Relaxed structures: IrP2

In IrP2, one Ir atom in 12 was replaced by Fe, Ni or Ru. All runs used one cell of 36 atoms, in which the atoms and the lattice relaxed.

IrP2 (P21/c), relaxed in r2SCAN+rVV10:
{"group": "P2_1/c", "cell": {"a": 5.757, "b": 5.796, "c": 5.859, "beta": 111.39}, "sites": [["Ir", "4e", 0.2721, 0.001, 0.7918], ["P", "4e", 0.158, 0.6186, 0.8705], ["P", "4e", 0.3344, 0.1236, 0.1885]]}

Fe substituting for Ir in IrP2 (P21/c), 1 in 12, relaxed in r2SCAN:
36
Lattice="5.744 5.7907 -0.0035 2.1171 -5.7866 -5.4461 -3.6214 5.7893 -5.4477" pbc="T T T"
Fe -0.648 0.009 -9.77
P 2.979 5.099 -9.834
Ir 2.313 2.909 -9.304
P -1.191 2.093 -9.202
P 1.409 0.689 -8.922
P 4.858 5.118 -7.561
P -0.885 5.114 -7.45
P 1.821 -2.179 -7.145
P 1.824 3.611 -7.148
Ir -1.684 2.888 -7.042
Ir 4.051 2.891 -7.046
Ir 1.235 0.001 -6.6
Ir 1.252 5.789 -6.583
P 3.463 0.71 -6.483
P 3.484 6.497 -6.488
P 0.427 2.213 -6.157
P 6.176 2.209 -6.154
P 0.438 8.006 -6.154
P 3.801 -2.223 -4.722
P 3.81 3.581 -4.744
P -1.957 3.659 -4.732
P 0.761 -0.714 -4.431
P 0.75 5.094 -4.42
Ir 2.987 0.002 -4.312
Ir 2.993 5.8 -4.319
Ir 0.185 2.905 -3.861
Ir 5.935 2.896 -3.863
P 2.426 7.988 -3.765
P 2.412 2.18 -3.744
P -0.625 0.685 -3.421
P 5.129 0.674 -3.436
P 2.751 5.101 -2.015
P 5.461 3.614 -1.697
Ir 1.93 2.884 -1.579
Ir 4.885 5.788 -1.126
P 1.359 0.698 -0.921

Fe substituting for Ir in IrP2 (P21/c), 1 in 12, relaxed in PBEsol:
36
Lattice="5.7064 5.7661 -0.0165 2.116 -5.7624 -5.4216 -3.5871 5.7665 -5.412" pbc="T T T"
P 2.983 5.072 -9.776
Fe -0.618 0.006 -9.724
Ir 2.311 2.893 -9.254
P -1.16 2.07 -9.16
P 1.404 0.697 -8.87
P 4.849 5.088 -7.557
P -0.86 5.085 -7.423
P 1.82 -2.165 -7.101
P 1.822 3.601 -7.105
Ir -1.653 2.881 -7.01
Ir 4.045 2.884 -7.026
Ir 1.236 0.006 -6.563
P 3.46 0.712 -6.467
Ir 1.254 5.769 -6.544
P 3.482 6.474 -6.473
P 0.432 2.195 -6.112
P 6.144 2.19 -6.122
P 0.444 7.964 -6.111
P 3.788 -2.208 -4.716
P 3.8 3.576 -4.741
P -1.932 3.668 -4.717
P 0.76 -0.715 -4.4
P 0.748 5.07 -4.389
Ir 2.981 -0.002 -4.304
Ir 2.988 5.773 -4.31
Ir 0.186 2.892 -3.834
Ir 5.901 2.879 -3.848
P 2.424 7.954 -3.763
P 2.408 2.168 -3.74
P -0.618 0.693 -3.387
P 5.1 0.678 -3.417
P 2.744 5.07 -2.024
P 5.425 3.602 -1.689
Ir 1.925 2.874 -1.582
Ir 4.854 5.767 -1.119
P 1.36 0.7 -0.921

Fe substituting for Ir in IrP2 (P21/c), 1 in 12, relaxed in r2SCAN+rVV10:
36
Lattice="5.731 5.7799 -0.008 2.1169 -5.7762 -5.4349 -3.609 5.7786 -5.4314" pbc="T T T"
P 2.98 5.089 -9.81
Fe -0.638 0.009 -9.747
Ir 2.315 2.903 -9.283
P -1.179 2.088 -9.18
P 1.411 0.689 -8.901
P 4.853 5.107 -7.55
P -0.877 5.103 -7.433
P 1.821 -2.175 -7.127
P 1.823 3.605 -7.13
Ir -1.675 2.883 -7.025
Ir 4.048 2.886 -7.033
Ir 1.237 0.001 -6.584
Ir 1.254 5.778 -6.566
P 3.462 0.709 -6.473
P 3.483 6.485 -6.477
P 0.43 2.207 -6.141
P 6.167 2.202 -6.143
P 0.442 7.989 -6.138
P 3.796 -2.217 -4.716
P 3.805 3.576 -4.738
P -1.949 3.656 -4.72
P 0.762 -0.713 -4.419
P 0.75 5.084 -4.408
Ir 2.985 0.002 -4.305
Ir 2.991 5.789 -4.312
Ir 0.187 2.899 -3.85
Ir 5.925 2.89 -3.857
P 2.426 7.973 -3.759
P 2.411 2.176 -3.739
P -0.621 0.685 -3.411
P 5.121 0.674 -3.431
P 2.747 5.09 -2.013
P 5.448 3.607 -1.695
Ir 1.927 2.879 -1.579
Ir 4.874 5.778 -1.125
P 1.359 0.696 -0.921

Fe substituting for Ir in IrP2 (P21/c), 1 in 12, relaxed in HSE06:
36
Lattice="5.7054 5.7673 -0.0116 2.1157 -5.7683 -5.4195 -3.5877 5.7642 -5.4017" pbc="T T T"
P 2.981 5.07 -9.765
Fe -0.623 0.004 -9.714
Ir 2.317 2.888 -9.242
P -1.163 2.085 -9.146
P 1.414 0.676 -8.865
P 4.842 5.095 -7.53
P -0.865 5.091 -7.402
P 1.818 -2.175 -7.098
P 1.822 3.593 -7.098
Ir -1.66 2.875 -6.999
Ir 4.039 2.877 -7.014
Ir 1.239 -0.004 -6.553
P 3.456 0.703 -6.457
Ir 1.254 5.762 -6.534
P 3.478 6.465 -6.459
P 0.436 2.198 -6.109
P 6.147 2.192 -6.115
P 0.444 7.968 -6.101
P 3.785 -2.216 -4.711
P -1.933 3.642 -4.707
P 3.795 3.565 -4.73
P 0.762 -0.713 -4.396
P 0.749 5.071 -4.382
Ir 2.98 -0.001 -4.296
Ir 2.984 5.773 -4.299
Ir 0.191 2.889 -3.828
Ir 5.905 2.88 -3.839
P 2.409 2.169 -3.731
P 2.422 7.955 -3.749
P -0.615 0.681 -3.39
P 5.105 0.667 -3.419
P 2.737 5.08 -2.01
P 5.422 3.599 -1.686
Ir 1.919 2.873 -1.579
Ir 4.85 5.764 -1.119
P 1.357 0.694 -0.92

Ni substituting for Ir in IrP2 (P21/c), 1 in 12, relaxed in r2SCAN:
36
Lattice="5.7671 5.7849 0.0227 2.0995 -5.7794 -5.4587 -3.6581 5.7808 -5.4849" pbc="T T T"
P 2.931 5.097 -9.92
Ni -0.617 0.003 -9.69
Ir 2.299 2.915 -9.346
P -1.228 2.138 -9.211
P 1.46 0.711 -8.92
P -0.924 5.119 -7.463
P 4.839 5.1 -7.484
P 1.795 -2.18 -7.167
P 1.805 3.612 -7.176
Ir -1.73 2.897 -7.061
Ir 4.029 2.89 -7.048
Ir 1.201 -0.002 -6.625
Ir 1.225 5.783 -6.611
P 3.44 0.706 -6.489
P 3.443 6.508 -6.496
P 0.397 2.217 -6.182
P 6.157 2.2 -6.168
P 0.403 7.995 -6.188
P 3.817 -2.215 -4.729
P -1.948 3.614 -4.747
P 3.812 3.572 -4.737
P 0.755 -0.721 -4.453
P 0.752 5.077 -4.445
Ir 2.979 0 -4.312
Ir 2.986 5.794 -4.331
Ir 0.175 2.902 -3.883
Ir 5.96 2.878 -3.868
P 2.416 7.976 -3.758
P 2.399 2.172 -3.741
P -0.654 0.68 -3.475
P 5.142 0.67 -3.43
P 2.725 5.086 -2.032
P 5.46 3.616 -1.703
Ir 1.912 2.869 -1.562
Ir 4.846 5.78 -1.177
P 1.293 0.693 -0.95

Ni substituting for Ir in IrP2 (P21/c), 1 in 12, relaxed in PBEsol:
36
Lattice="5.7304 5.7623 0.0094 2.0986 -5.7569 -5.4343 -3.6225 5.7586 -5.4476" pbc="T T T"
P 2.936 5.072 -9.859
Ni -0.593 -0.001 -9.658
Ir 2.302 2.901 -9.292
P -1.194 2.117 -9.171
P 1.459 0.718 -8.863
P 4.832 5.072 -7.479
P -0.897 5.092 -7.435
P 1.794 -2.166 -7.122
P 1.804 3.602 -7.131
Ir -1.698 2.889 -7.028
Ir 4.024 2.882 -7.029
Ir 1.202 0.002 -6.583
Ir 1.227 5.765 -6.57
P 3.436 0.707 -6.475
P 3.441 6.487 -6.483
P 0.403 2.2 -6.136
P 6.126 2.184 -6.136
P 0.41 7.955 -6.143
P 3.807 -2.199 -4.723
P -1.922 3.617 -4.733
P 3.804 3.566 -4.734
P 0.756 -0.723 -4.421
P 0.753 5.055 -4.411
Ir 2.975 -0.005 -4.302
Ir 2.983 5.768 -4.325
Ir 0.178 2.889 -3.854
Ir 5.927 2.863 -3.852
P 2.416 7.942 -3.756
P 2.398 2.16 -3.736
P -0.646 0.688 -3.439
P 5.112 0.674 -3.41
P 2.718 5.057 -2.043
P 5.424 3.605 -1.696
Ir 1.908 2.862 -1.565
Ir 4.815 5.76 -1.167
P 1.295 0.696 -0.948

Ni substituting for Ir in IrP2 (P21/c), 1 in 12, relaxed in r2SCAN+rVV10:
36
Lattice="5.7537 5.7751 0.0177 2.099 -5.7694 -5.4473 -3.6446 5.7708 -5.4685" pbc="T T T"
P 2.933 5.088 -9.895
Ni -0.607 0.002 -9.67
Ir 2.301 2.91 -9.323
P -1.215 2.132 -9.19
P 1.463 0.711 -8.898
P 4.834 5.09 -7.474
P -0.916 5.109 -7.446
P 1.805 3.606 -7.158
P 1.795 -2.176 -7.149
Ir -1.719 2.892 -7.044
Ir 4.026 2.886 -7.036
Ir 1.203 -0.001 -6.609
Ir 1.227 5.774 -6.594
P 3.439 0.706 -6.479
P 3.443 6.498 -6.486
P 0.402 2.212 -6.165
P 6.148 2.195 -6.156
P 0.408 7.979 -6.172
P 3.812 -2.21 -4.722
P -1.94 3.612 -4.736
P 3.807 3.567 -4.731
P 0.756 -0.721 -4.441
P 0.753 5.068 -4.432
Ir 2.976 -0.001 -4.305
Ir 2.984 5.784 -4.326
Ir 0.178 2.896 -3.872
Ir 5.949 2.873 -3.861
P 2.416 7.963 -3.754
P 2.399 2.168 -3.736
P -0.649 0.681 -3.463
P 5.132 0.67 -3.425
P 2.72 5.076 -2.032
P 5.447 3.61 -1.701
Ir 1.909 2.865 -1.561
Ir 4.835 5.77 -1.175
P 1.293 0.692 -0.949

Ni substituting for Ir in IrP2 (P21/c), 1 in 12, relaxed in HSE06:
36
Lattice="5.7338 5.764 0.0085 2.0988 -5.7568 -5.4278 -3.6212 5.7576 -5.4394" pbc="T T T"
P 2.943 5.079 -9.85
Ni -0.579 0.001 -9.618
Ir 2.31 2.905 -9.283
P -1.189 2.127 -9.151
P 1.481 0.714 -8.857
P 4.825 5.078 -7.453
P -0.901 5.1 -7.418
P 1.796 -2.173 -7.117
P 1.807 3.599 -7.126
Ir -1.702 2.887 -7.017
Ir 4.023 2.88 -7.016
Ir 1.209 -0.001 -6.581
Ir 1.233 5.763 -6.563
P 3.441 0.703 -6.464
P 3.442 6.486 -6.47
P 0.409 2.207 -6.134
P 6.133 2.191 -6.135
P 0.416 7.964 -6.14
P 3.807 -2.206 -4.715
P -1.922 3.604 -4.718
P 3.803 3.559 -4.722
P 0.757 -0.719 -4.42
P 0.755 5.058 -4.409
Ir 2.972 -0.001 -4.299
Ir 2.979 5.772 -4.318
Ir 0.184 2.889 -3.852
Ir 5.935 2.867 -3.849
P 2.4 2.164 -3.73
P 2.418 7.948 -3.746
P -0.643 0.68 -3.444
P 5.119 0.668 -3.413
P 2.713 5.063 -2.035
P 5.425 3.605 -1.699
Ir 1.906 2.858 -1.563
Ir 4.814 5.759 -1.179
P 1.288 0.689 -0.952

Ru substituting for Ir in IrP2 (P21/c), 1 in 12, relaxed in r2SCAN:
36
Lattice="5.7618 5.811 -0.0013 2.1211 -5.8065 -5.4663 -3.6355 5.8104 -5.472" pbc="T T T"
P 2.915 5.109 -9.895
Ru -0.653 0.005 -9.815
Ir 2.311 2.917 -9.34
P -1.214 2.164 -9.236
P 1.475 0.697 -8.919
P -0.886 5.129 -7.501
P 4.873 5.126 -7.519
P 1.829 -2.187 -7.175
P 1.83 3.624 -7.176
Ir -1.698 2.899 -7.069
Ir 4.059 2.9 -7.063
Ir 1.249 -0.003 -6.607
Ir 1.253 5.808 -6.61
P 3.476 0.715 -6.503
P 3.489 6.523 -6.499
P 0.427 2.22 -6.183
P 6.192 2.219 -6.179
P 0.434 8.036 -6.181
P -1.946 3.608 -4.755
P 3.817 3.594 -4.76
P 3.813 -2.218 -4.749
P 0.763 -0.714 -4.442
P 0.76 5.105 -4.436
Ir 2.994 0.008 -4.331
Ir 2.996 5.816 -4.332
Ir 0.187 2.91 -3.877
Ir 5.942 2.918 -3.874
P 2.418 2.191 -3.762
P 2.423 8.002 -3.768
P -0.629 0.688 -3.437
P 5.127 0.686 -3.444
P 2.757 5.122 -2.024
P 5.475 3.628 -1.704
Ir 1.94 2.901 -1.598
Ir 4.888 5.81 -1.147
P 1.368 0.714 -1.001

Ru substituting for Ir in IrP2 (P21/c), 1 in 12, relaxed in PBEsol:
36
Lattice="5.7239 5.7878 -0.014 2.1198 -5.7838 -5.4425 -3.6016 5.7893 -5.4375" pbc="T T T"
Ru -0.622 0.002 -9.77
P 2.913 5.085 -9.842
Ir 2.31 2.903 -9.291
P -1.183 2.15 -9.197
P 1.474 0.705 -8.865
P -0.861 5.101 -7.475
P 4.862 5.097 -7.511
P 1.827 -2.173 -7.133
P 1.827 3.616 -7.134
Ir -1.668 2.893 -7.037
Ir 4.052 2.893 -7.044
Ir 1.249 0.002 -6.569
Ir 1.253 5.791 -6.572
P 3.472 0.717 -6.488
P 3.485 6.502 -6.484
P 0.433 2.202 -6.139
P 6.16 2.201 -6.146
P 0.438 7.996 -6.138
P 3.806 3.59 -4.759
P 3.803 -2.2 -4.747
P -1.92 3.609 -4.742
P 0.763 -0.716 -4.412
P 0.757 5.082 -4.406
Ir 2.989 0.004 -4.324
Ir 2.99 5.789 -4.325
Ir 0.189 2.895 -3.851
Ir 5.908 2.901 -3.859
P 2.415 2.178 -3.759
P 2.42 7.968 -3.766
P -0.623 0.695 -3.405
P 5.098 0.692 -3.425
P 2.748 5.093 -2.034
P 5.438 3.617 -1.696
Ir 1.935 2.893 -1.601
Ir 4.854 5.79 -1.143
P 1.367 0.716 -1.006

Ru substituting for Ir in IrP2 (P21/c), 1 in 12, relaxed in r2SCAN+rVV10:
36
Lattice="5.7488 5.8007 -0.0059 2.1208 -5.7963 -5.4551 -3.6229 5.8 -5.4558" pbc="T T T"
P 2.915 5.1 -9.872
Ru -0.642 0.004 -9.792
Ir 2.313 2.911 -9.318
P -1.202 2.16 -9.215
P 1.478 0.697 -8.898
P -0.878 5.118 -7.483
P 4.868 5.115 -7.506
P 1.828 -2.183 -7.157
P 1.829 3.618 -7.158
Ir -1.688 2.894 -7.052
Ir 4.056 2.895 -7.051
Ir 1.25 -0.003 -6.591
Ir 1.254 5.799 -6.594
P 3.475 0.714 -6.493
P 3.487 6.512 -6.488
P 0.431 2.214 -6.166
P 6.183 2.213 -6.167
P 0.437 8.02 -6.165
P 3.812 3.589 -4.754
P 3.809 -2.212 -4.743
P -1.938 3.604 -4.744
P 0.764 -0.714 -4.43
P 0.761 5.095 -4.424
Ir 2.992 0.007 -4.325
Ir 2.994 5.805 -4.326
Ir 0.19 2.904 -3.866
Ir 5.932 2.911 -3.868
P 2.417 2.187 -3.757
P 2.423 7.988 -3.763
P -0.625 0.688 -3.427
P 5.119 0.687 -3.439
P 2.752 5.112 -2.023
P 5.462 3.621 -1.702
Ir 1.937 2.897 -1.597
Ir 4.877 5.8 -1.147
P 1.367 0.713 -1.001

Ru substituting for Ir in IrP2 (P21/c), 1 in 12, relaxed in HSE06:
36
Lattice="5.7245 5.787 -0.0115 2.1182 -5.7836 -5.4358 -3.6033 5.7874 -5.4308" pbc="T T T"
Ru -0.628 0.005 -9.756
P 2.916 5.088 -9.83
Ir 2.314 2.904 -9.279
P -1.187 2.155 -9.184
P 1.478 0.693 -8.86
P -0.867 5.108 -7.458
P 4.858 5.104 -7.487
P 1.825 -2.179 -7.125
P 1.826 3.61 -7.127
Ir -1.675 2.888 -7.027
Ir 4.045 2.889 -7.032
Ir 1.25 -0.002 -6.561
Ir 1.254 5.786 -6.565
P 3.468 0.712 -6.476
P 3.481 6.496 -6.471
P 0.433 2.21 -6.136
P 6.161 2.208 -6.142
P 0.438 8.002 -6.134
P 3.8 -2.209 -4.735
P -1.924 3.596 -4.731
P 3.803 3.579 -4.746
P 0.763 -0.712 -4.408
P 0.76 5.084 -4.402
Ir 2.985 0.007 -4.315
Ir 2.986 5.791 -4.316
Ir 5.912 2.903 -3.853
Ir 0.193 2.897 -3.847
P 2.418 7.97 -3.757
P 2.414 2.182 -3.75
P -0.621 0.687 -3.408
P 5.101 0.683 -3.425
P 2.743 5.101 -2.024
P 5.437 3.613 -1.695
Ir 1.929 2.891 -1.597
Ir 4.855 5.786 -1.144
P 1.364 0.711 -1
